Crystal record: W3ZrSe8 (P-6m2)

This crystal was built from W3MoSe8 (P-6m2; itself made from WSe2 by substitution) by replacing Mo by Zr.

The geometry is from PBE+D3(BJ) (420 eV cutoff) under symmetry constraints. Single-point runs followed with r2SCAN.

Computing times, on virtual CPUs of a shared Intel Xeon (Granite Rapids) server
Method | k-points | One run
PBE+D3(BJ) | 11×11×1 | 2.2 min on 1 CPU
r2SCAN | 11×11×1 | 77 s on 1 CPU
One run is the wall time to compute the 12-atom cell from scratch, at fixed geometry with those k-points, plus any analysis of its bands, orbitals and charges, which differs between methods.

The density of states is a broadened average over interpolated bands, and can be 20% or more from the value at the Fermi level itself. PBE+D3(BJ): This metal's shear constants change too much with the k-mesh or smearing to give.

The crystal is hexagonal (P-6m2). Its primitive cell in POSCAR format:
W3ZrSe8
1.0
3.3637 0 0
-1.6819 2.9131 0
0 0 25.5041
Se Zr W
8 1 3
Direct
0 0 0.3127
0.3333 0.6667 0.0648
0 0 0.1831
0.3333 0.6667 0.9352
0 0 0.8169
0.3333 0.6667 0.57
0 0 0.6873
0.3333 0.6667 0.43
0 0 0.5
0.3333 0.6667 0.2478
0 0 0
0.3333 0.6667 0.7522

Property | PBE+D3(BJ) | r2SCAN
Formation energy (eV/atom) | −0.664 | n/a
Volume per atom (Å³) | 20.83 | n/a
Bulk modulus (GPa) | 51 | n/a
Density of states within 0.4 eV of E_F (states/eV per atom) | 0.19 | 0.15
Highest phonon at Γ (cm⁻¹) | 294 | n/a

It has no band gap in PBE+D3(BJ), and the states at the Fermi level are mainly Se p and Zr d.